Relaxed structures: LiF

In LiF, a fraction x of the F atoms was replaced by H. Every composition used one cell of 12 atoms with 6 of these sites, and the atoms and the lattice relaxed.

Li3HF2 (C2/c), relaxed in LDA (GPAW):
{"group": "C2/c", "cell": {"a": 4.857, "b": 8.405, "c": 4.844, "beta": 109.44}, "sites": [["F", "4e", 0, 0.2504, 0.75], ["F", "4e", 0, 0.4163, 0.25], ["H", "4e", 0, 0.0823, 0.25], ["Li", "4d", 0.25, 0.25, 0.5], ["Li", "8f", 0.2489, 0.4163, 0.0015]]}

Li2HF (C2/m), relaxed in LDA (GPAW):
{"group": "C2/m", "cell": {"a": 4.861, "b": 8.395, "c": 4.847, "beta": 109.38}, "sites": [["F", "2a", 0, 0, 0], ["F", "4h", 0, 0.1665, 0.5], ["H", "2d", 0, 0.5, 0.5], ["H", "4g", 0, 0.3342, 0], ["Li", "4i", 0.2479, 0, 0.7517], ["Li", "8j", 0.2488, 0.1665, 0.2516]]}

Li6H5F (C2/m), relaxed in LDA (GPAW):
{"group": "C2/m", "cell": {"a": 4.844, "b": 8.387, "c": 4.844, "beta": 109.49}, "sites": [["F", "2a", 0, 0, 0], ["H", "2d", 0, 0.5, 0.5], ["H", "4g", 0, 0.3334, 0], ["H", "4h", 0, 0.1677, 0.5], ["Li", "4i", 0.2488, 0, 0.752], ["Li", "8j", 0.249, 0.1658, 0.25]]}

LiH (Fm-3m), relaxed in LDA (GPAW):
{"group": "Fm-3m", "cell": {"a": 3.938}, "sites": [["H", "4b", 0, 0, 0.5], ["Li", "4a", 0, 0, 0]]}
